Crystal record: VCoCu (Imm2)

This crystal was built from VNiAg (Imm2; itself made from VNi2 by substitution) by replacing Ag by Cu, then replacing Ni by Co.

How was it computed?
PBEsol: plane-wave DFT, gave the structure

Computing times, on virtual CPUs of a shared Intel Xeon (Granite Rapids) server
Method | k-points | One run
PBEsol | 14×14×14 | 2.4 min on 1 CPU
r2SCAN | 14×14×14 | 1.7 min on 1 CPU
One run is the wall time to compute the 3-atom cell from scratch, at fixed geometry with those k-points, plus any analysis of its bands, orbitals and charges, which differs between methods.

The cell's proportions changed by 99% as it relaxed. The density of states is a broadened average over interpolated bands, and can be 20% or more from the value at the Fermi level itself. The properties listed below are for a state with no moment on Co. The Fermi velocity is from interpolated bands, which at times puts it 10 to 20% too low.

Where are the atoms?
data_VCoCu
_symmetry_space_group_name_H-M 'Imm2'
_symmetry_Int_Tables_number 44
_cell_length_a 2.542
_cell_length_b 3.5
_cell_length_c 7.58
_cell_angle_alpha 90
_cell_angle_beta 90
_cell_angle_gamma 90
loop_
_atom_site_label
_atom_site_fract_x
_atom_site_fract_y
_atom_site_fract_z
V1 0 0 0.0044
Co1 0 0 0.6652
Cu1 0 0 0.3303

What does the calculation predict?
Property | PBEsol
Formation energy (eV/atom) | −0.049
Volume per atom (Å³) | 11.24
Density of states at E_F (states/eV per atom) | 0.72
Mean Fermi velocity (10⁵ m/s) | 3.4

It has no band gap in PBEsol, and the states at the Fermi level are mainly V d and Co d. The machine-learned potential MACE-MPA-0 has no result, as it relaxes the crystal to another structure.